Computed properties of Na5HCl2F2 (C2/m)

Na5HCl2F2 was modelled from Cs5HF4 (C2/m) by replacing Cs by Na, then replacing 50% of the F by Cl in an ordered pattern.

How was it computed?
Structure relaxed by r2SCAN in the program VASP. Also run on that structure: the hybrid HSE06 (VASP). Relaxed separately: PBEsol (GPAW).

Computing times, on virtual CPUs of a shared Intel Xeon server
Method | k-points | One run
r2SCAN (VASP) | 8×8×8 | not given
r2SCAN (GPAW) | 8×8×8 | 20 min on 8 CPUs
PBEsol (GPAW) | 8×8×8 | 5.2 min on 8 CPUs
mBJ (VASP) | 8×8×8 | not given
OFR2 (VASP) | 8×8×8 | not given
HSE06 (VASP) | 5×5×5 | not given
One run is the wall time to compute the 10-atom cell from scratch, at fixed geometry with those k-points, plus any analysis of its bands, orbitals and charges, which differs between methods.

A machine-learned potential finds that this structure, once disturbed, distorts and gains at least 32 meV per atom.

Where are the atoms?
The crystal is monoclinic (C2/m). Its primitive cell in fractional coordinates:
a, b, c = 3.559, 6.202, 8.113 Å; α, β, γ = 74.77°, 102.67°, 106.68°
H 0 0.5 0.5
Cl 0.796 0.8889 0.7031
Cl 0.204 0.1111 0.2969
F 0.6029 0.3044 0.9015
F 0.3971 0.6956 0.0985
Na 0 0 0
Na 0.8075 0.4423 0.1727
Na 0.1925 0.5577 0.8273
Na 0.5751 0.7605 0.3897
Na 0.4249 0.2395 0.6103

What does the calculation predict?
Property | Method and value
Band gap (eV) | r2SCAN gives 4.50, HSE06 gives 5.12, PBEsol gives 3.71
Formation energy (eV/atom) | r2SCAN gives −2.021, PBEsol gives −1.804
Volume per atom (Å³) | r2SCAN gives 16.35, PBEsol gives 16.59
Harmonic-mean electron mass (m_e) | r2SCAN gives 0.737, PBEsol gives 0.732

In r2SCAN the gap is indirect; the valence edge is mainly H s. mBJ in the program VASP disagrees on the band gap, giving 7.95 eV.

What is known of its stability?
At 0 K, the machine-learned potential SevenNet-0+D3(BJ) finds it unstable, with imaginary vibration at the zone centre (down to 42i cm⁻¹).